Relaxed structures: Ba2SbTaO6

In Ba2SbTaO6, every Sb atom was replaced by As or Bi. Each began in the structure of Ba2SbTaO6, and the atoms and the lattice relaxed within its symmetry.

Ba2SbTaO6 (P4/mmm), unstable to distortion according to a learned potential, relaxed in r2SCAN (VASP):
{"group": "P4/mmm", "cell": {"a": 4.203, "c": 8.535}, "sites": [["Ba", "2h", 0.5, 0.5, 0.2532], ["O", "2e", 0, 0.5, 0.5], ["O", "2f", 0, 0.5, 0], ["O", "2g", 0, 0, 0.2281], ["Sb", "1b", 0, 0, 0.5], ["Ta", "1a", 0, 0, 0]]}

Ba2AsTaO6 (P4/mmm), unstable to distortion according to a learned potential, relaxed in PBEsol (GPAW):
{"group": "P4/mmm", "cell": {"a": 4.084, "c": 8.379}, "sites": [["As", "1b", 0, 0, 0.5], ["Ba", "2h", 0.5, 0.5, 0.2669], ["O", "2e", 0, 0.5, 0.5], ["O", "2f", 0, 0.5, 0], ["O", "2g", 0, 0, 0.2334], ["Ta", "1a", 0, 0, 0]]}

Ba2BiTaO6 (P4/mmm), unstable to distortion according to a learned potential, relaxed in r2SCAN (VASP):
{"group": "P4/mmm", "cell": {"a": 4.289, "c": 8.629}, "sites": [["Ba", "2h", 0.5, 0.5, 0.2526], ["Bi", "1b", 0, 0, 0.5], ["O", "2e", 0, 0.5, 0.5], ["O", "2f", 0, 0.5, 0], ["O", "2g", 0, 0, 0.223], ["Ta", "1a", 0, 0, 0]]}

Ba2AsTaO6 (P4/mmm), held on the lattice of Ba2SbTaO6, relaxed in r2SCAN (VASP):
{"group": "P4/mmm", "cell": {"a": 4.203, "c": 8.536}, "sites": [["As", "1b", 0, 0, 0.5], ["Ba", "2h", 0.5, 0.5, 0.2689], ["O", "2e", 0, 0.5, 0.5], ["O", "2f", 0, 0.5, 0], ["O", "2g", 0, 0, 0.2285], ["Ta", "1a", 0, 0, 0]]}

Ba2AsTaO6 (P4/mmm), held on the lattice of Ba2SbTaO6, relaxed in PBEsol (GPAW):
{"group": "P4/mmm", "cell": {"a": 4.188, "c": 8.505}, "sites": [["As", "1b", 0, 0, 0.5], ["Ba", "2h", 0.5, 0.5, 0.2681], ["O", "2e", 0, 0.5, 0.5], ["O", "2f", 0, 0.5, 0], ["O", "2g", 0, 0, 0.2302], ["Ta", "1a", 0, 0, 0]]}
